Relaxed structures: AlGa3N4

A uniaxial stress strained AlGa3N4 along [11-20]. Positive strain is tensile. The atoms and the rest of the lattice relaxed, so that the only stress is the imposed one.

AlGa3N4 (P3m1), relaxed in AM05 (SIESTA):
{"group": "P3m1", "cell": {"a": 3.173, "c": 10.323}, "sites": [["Al", "1a", 0, 0, 0.7512], ["Ga", "1a", 0, 0, 0.2506], ["Ga", "1c", "2/3", "1/3", 0.5033], ["Ga", "1c", "2/3", "1/3", 0.9973], ["N", "1a", 0, 0, 0.0604], ["N", "1a", 0, 0, 0.567], ["N", "1c", "2/3", "1/3", 0.3133], ["N", "1c", "2/3", "1/3", 0.8069]]}

AlGa3N4 (P3m1), -0.75% uniaxial strain along [11-20], relaxed in PBEsol (our DFT code):
{"group": "Cm", "cell": {"a": 5.495, "b": 3.141, "c": 10.296, "beta": 90.01}, "sites": [["Al", "2a", 0.0002, 0, 0.7511], ["Ga", "2a", 0.0003, 0, 0.2504], ["Ga", "2a", 0.333, 0, 0.9974], ["Ga", "2a", 0.3331, 0, 0.503], ["N", "2a", 0.001, 0, 0.0607], ["N", "2a", 0.001, 0, 0.567], ["N", "2a", 0.3323, 0, 0.3133], ["N", "2a", 0.3324, 0, 0.8071]]}

AlGa3N4 (P3m1), -0.75% uniaxial strain along [11-20], relaxed in r2SCAN (our DFT code):
{"group": "Cm", "cell": {"a": 5.492, "b": 3.14, "c": 10.29, "beta": 90.0}, "sites": [["Al", "2a", 0.0002, 0, 0.751], ["Ga", "2a", 0.0003, 0, 0.2505], ["Ga", "2a", 0.333, 0, 0.9973], ["Ga", "2a", 0.3331, 0, 0.5032], ["N", "2a", 0.0009, 0, 0.0606], ["N", "2a", 0.001, 0, 0.5672], ["N", "2a", 0.3324, 0, 0.3134], ["N", "2a", 0.3325, 0, 0.8069]]}

AlGa3N4 (P3m1), -0.75% uniaxial strain along [11-20], relaxed in AM05 (SIESTA):
{"group": "Cm", "cell": {"a": 5.51, "b": 3.15, "c": 10.336, "beta": 90.01}, "sites": [["Al", "2a", 0.0003, 0, 0.751], ["Ga", "2a", 0.0003, 0, 0.2504], ["Ga", "2a", 0.3329, 0, 0.9972], ["Ga", "2a", 0.3331, 0, 0.5031], ["N", "2a", 0.0009, 0, 0.0606], ["N", "2a", 0.0011, 0, 0.5672], ["N", "2a", 0.3323, 0, 0.3134], ["N", "2a", 0.3324, 0, 0.807]]}

AlGa3N4 (P3m1), -1.5% uniaxial strain along [11-20], relaxed in PBEsol (our DFT code):
{"group": "Cm", "cell": {"a": 5.508, "b": 3.117, "c": 10.309, "beta": 90.01}, "sites": [["Al", "2a", 0.0005, 0, 0.7509], ["Ga", "2a", 0.0006, 0, 0.2502], ["Ga", "2a", 0.3326, 0, 0.9972], ["Ga", "2a", 0.3328, 0, 0.5028], ["N", "2a", 0.0019, 0, 0.0608], ["N", "2a", 0.0021, 0, 0.5671], ["N", "2a", 0.3314, 0, 0.3135], ["N", "2a", 0.3315, 0, 0.8073]]}

AlGa3N4 (P3m1), -1.5% uniaxial strain along [11-20], relaxed in r2SCAN (our DFT code):
{"group": "Cm", "cell": {"a": 5.504, "b": 3.116, "c": 10.302, "beta": 90.01}, "sites": [["Al", "2a", 0.0004, 0, 0.7508], ["Ga", "2a", 0.0006, 0, 0.2503], ["Ga", "2a", 0.3326, 0, 0.9972], ["Ga", "2a", 0.3328, 0, 0.503], ["N", "2a", 0.0018, 0, 0.0608], ["N", "2a", 0.002, 0, 0.5674], ["N", "2a", 0.3315, 0, 0.3135], ["N", "2a", 0.3316, 0, 0.807]]}

AlGa3N4 (P3m1), -1.5% uniaxial strain along [11-20], relaxed in AM05 (SIESTA):
{"group": "Cm", "cell": {"a": 5.523, "b": 3.126, "c": 10.348, "beta": 90.01}, "sites": [["Al", "2a", 0.0005, 0, 0.7509], ["Ga", "2a", 0.0006, 0, 0.2502], ["Ga", "2a", 0.3325, 0, 0.997], ["Ga", "2a", 0.3328, 0, 0.5029], ["N", "2a", 0.0019, 0, 0.0608], ["N", "2a", 0.0021, 0, 0.5673], ["N", "2a", 0.3314, 0, 0.3136], ["N", "2a", 0.3315, 0, 0.8072]]}

AlGa3N4 (P3m1), -2.25% uniaxial strain along [11-20], relaxed in PBEsol (our DFT code):
{"group": "Cm", "cell": {"a": 5.521, "b": 3.093, "c": 10.321, "beta": 90.02}, "sites": [["Al", "2a", 0.0007, 0, 0.7508], ["Ga", "2a", 0.001, 0, 0.2501], ["Ga", "2a", 0.3322, 0, 0.997], ["Ga", "2a", 0.3325, 0, 0.5027], ["N", "2a", 0.0028, 0, 0.061], ["N", "2a", 0.0031, 0, 0.5673], ["N", "2a", 0.3304, 0, 0.3137], ["N", "2a", 0.3306, 0, 0.8075]]}

AlGa3N4 (P3m1), -2.25% uniaxial strain along [11-20], relaxed in r2SCAN (our DFT code):
{"group": "Cm", "cell": {"a": 5.517, "b": 3.093, "c": 10.315, "beta": 90.01}, "sites": [["Al", "2a", 0.0007, 0, 0.7507], ["Ga", "2a", 0.001, 0, 0.2501], ["Ga", "2a", 0.3322, 0, 0.997], ["Ga", "2a", 0.3325, 0, 0.5028], ["N", "2a", 0.0027, 0, 0.0609], ["N", "2a", 0.003, 0, 0.5675], ["N", "2a", 0.3305, 0, 0.3137], ["N", "2a", 0.3308, 0, 0.8072]]}

AlGa3N4 (P3m1), -2.25% uniaxial strain along [11-20], relaxed in AM05 (SIESTA):
{"group": "Cm", "cell": {"a": 5.536, "b": 3.102, "c": 10.36, "beta": 90.01}, "sites": [["Al", "2a", 0.0008, 0, 0.7508], ["Ga", "2a", 0.001, 0, 0.25], ["Ga", "2a", 0.3321, 0, 0.9968], ["Ga", "2a", 0.3325, 0, 0.5028], ["N", "2a", 0.0028, 0, 0.061], ["N", "2a", 0.0032, 0, 0.5675], ["N", "2a", 0.3304, 0, 0.3138], ["N", "2a", 0.3306, 0, 0.8073]]}

AlGa3N4 (P3m1), -2.25% uniaxial strain along [11-20], other dimensions held, relaxed in PBEsol (our DFT code):
{"group": "Cm", "cell": {"a": 5.481, "b": 3.093, "c": 10.283, "beta": 90.0}, "sites": [["Al", "2a", 0.0006, 0, 0.2492], ["Ga", "2a", 0.0008, 0, 0.75], ["Ga", "2a", 0.3324, 0, 0.003], ["Ga", "2a", 0.3327, 0, 0.4973], ["N", "2a", 0.0022, 0, 0.939], ["N", "2a", 0.0024, 0, 0.4327], ["N", "2a", 0.3311, 0, 0.6863], ["N", "2a", 0.3312, 0, 0.1925]]}

AlGa3N4 (P3m1), -2.25% uniaxial strain along [11-20], other dimensions held, relaxed in r2SCAN (our DFT code):
{"group": "Cm", "cell": {"a": 5.48, "b": 3.093, "c": 10.277, "beta": 90.0}, "sites": [["Al", "2a", 0.0006, 0, 0.2493], ["Ga", "2a", 0.0008, 0, 0.7499], ["Ga", "2a", 0.3324, 0, 0.003], ["Ga", "2a", 0.3327, 0, 0.4972], ["N", "2a", 0.0022, 0, 0.9391], ["N", "2a", 0.0024, 0, 0.4324], ["N", "2a", 0.3311, 0, 0.6863], ["N", "2a", 0.3313, 0, 0.1928]]}

AlGa3N4 (P3m1), -2.25% uniaxial strain along [11-20], other dimensions held, relaxed in AM05 (SIESTA):
{"group": "Cm", "cell": {"a": 5.496, "b": 3.102, "c": 10.323, "beta": 90.0}, "sites": [["Al", "2a", 0.0007, 0, 0.2492], ["Ga", "2a", 0.0006, 0, 0.75], ["Ga", "2a", 0.3325, 0, 0.0032], ["Ga", "2a", 0.3328, 0, 0.4973], ["N", "2a", 0.0022, 0, 0.939], ["N", "2a", 0.0025, 0, 0.4325], ["N", "2a", 0.3309, 0, 0.6862], ["N", "2a", 0.3312, 0, 0.1926]]}
